Monoclinic HfZr3N4Se2 from first principles

This crystal was built from Hf2N2Se (P-3m1) by replacing 75% of the Hf by Zr in an ordered pattern.

Structure relaxed by HSE06 in our DFT code. Also run on that structure: G0W0@r2SCAN (VASP). Relaxed separately: r2SCAN (our DFT code).

Computing times, on virtual CPUs of a shared AMD EPYC server
Method | k-points | One run
HSE06 (our DFT code) | 4×4×4 | 92 s on 2 CPUs
r2SCAN (our DFT code) | 7×7×7 | 3.3 min on 1 CPU
DD-RSH-CAM (our DFT code) | 4×4×4 | 1.8 min on 2 CPUs
G0W0@r2SCAN (VASP) | 3×3×3 | not given
evGW0@PBEsol (VASP) | 3×3×3 | not given
One run is the wall time to compute the 10-atom cell from scratch, at fixed geometry with those k-points, plus any analysis of its bands, orbitals and charges, which differs between methods. One run of DD-RSH-CAM (our DFT code) leaves out the run for its permittivity. Semilocal runs correct the energies, forces and stresses of HSE06 (our DFT code) for a coarse k-mesh, and a single run's time leaves them out.

The G0W0@r2SCAN gap is rough, as its basis and k-mesh aren't fully converged. The HSE06 k-mesh is coarse, which can put its gap about 0.05 eV off.

The crystal is monoclinic (Cm). Its primitive cell in extended XYZ format, in Å:
10
Lattice="-3.6277 0 0 0 6.2814 -0.0002 1.8139 -3.1405 -6.6316" pbc="T T T"
N -1.814 -1.045 -2.451
N 0 2.092 -2.455
N 0 4.181 -4.185
N -1.814 1.054 -4.186
Se -1.814 3.135 -6.629
Se 0 0.006 -6.631
Zr -1.814 -1.046 -4.612
Zr 0 4.188 -2.022
Zr -1.814 1.047 -2.019
Hf 0 2.093 -4.601

Hf has 4 N at 2.13 to 2.15 and 3 Se at 2.91 Å; Zr has 4 N at 2.14 to 2.17 and 3 Se at 2.91 Å.

Property | HSE06 | G0W0@r2SCAN | r2SCAN
Band gap (eV) | 1.20 | 1.05 | 0.72
Formation energy (eV/atom) | −1.784 | n/a | −1.884
Volume per atom (Å³) | 15.11 | n/a | 15.26
Harmonic-mean electron mass (m_e) | n/a | n/a | 0.420
Harmonic-mean hole mass (m_e) | n/a | n/a | 0.43

In HSE06 the gap is indirect. The self-consistent evGW0@PBEsol in the program VASP gives a band gap of 1.09 eV. PBEsol in our DFT code disagrees on the band gap, giving 0.33 eV.

At 0 K, HSE06 finds no imaginary vibration at the zone centre.